Computed properties of Hf5TaGeC3 (P3m1)

This crystal was derived from Ti5TaSiC3 (P3m1; itself made from Ti3C2 by substitution) by replacing Ti by Hf, then replacing Si by Ge.

Method
We optimised the atoms and lattice with plane-wave r2SCAN in VASP, keeping the symmetry. We then ran the hybrid HSE06 (VASP) on the result.

Computing times, on virtual CPUs of a shared Intel Xeon server
Method | k-points | One run
r2SCAN (VASP) | 11×11×2 | 3.3 min on 4 CPUs
r2SCAN-L (VASP) | 11×11×2 | 29 min on 1 CPU
r2SCAN+rVV10 (VASP) | 11×11×2 | 14 min on 1 CPU
HSE06 (VASP) | 10×10×2 | 17 min on 16 CPUs
One run is the wall time to compute the 10-atom cell from scratch, at fixed geometry with those k-points, plus any analysis of its bands, orbitals and charges, which differs between methods. HSE06 (VASP) takes its exact exchange from every second k-point along each axis.

A machine-learned potential finds that this structure, once disturbed, distorts and gains at least 125 meV per atom. The formation energy's elemental references include diamond-cubic C. HSE06 tends to make a metal's bands too wide and its moments too large, so a GGA is often nearer to measurement. The density of states is a broadened average over interpolated bands, and can be 20% or more from the value at the Fermi level itself.

Structure
The crystal is trigonal (P3m1). Its primitive cell in JSON:
{"lattice_angstrom": [[3.2301, 0.0, 0.0], [-1.6151, 2.7974, 0.0], [0.0, 0.0, 17.7947]], "species": ["C", "C", "C", "Ge", "Hf", "Hf", "Hf", "Hf", "Hf", "Ta"], "fractional": [[0.0, 0.0, 0.9264], [0.6667, 0.3333, 0.3914], [0.6667, 0.3333, 0.0839], [0.0, 0.0, 0.5848], [0.0, 0.0, 0.3218], [0.0, 0.0, 0.1497], [0.6667, 0.3333, 0.7068], [0.3333, 0.6667, 0.0068], [0.3333, 0.6667, 0.4617], [0.6667, 0.3333, 0.8666]]}

Properties
Property | Method and value
Formation energy (eV/atom) | r2SCAN gives −0.625
Volume per atom (Å³) | r2SCAN gives 16.08
Density of states at E_F (states/eV per atom) | r2SCAN gives 0.44, HSE06 gives 0.27

It has no band gap in r2SCAN, and the states at the Fermi level are mainly Hf d and Ta d. It has none in HSE06 either.

Stability
At 0 K, the machine-learned potential MACE-MPA-0 finds it unstable, with imaginary vibration at the zone centre (down to 45i cm⁻¹).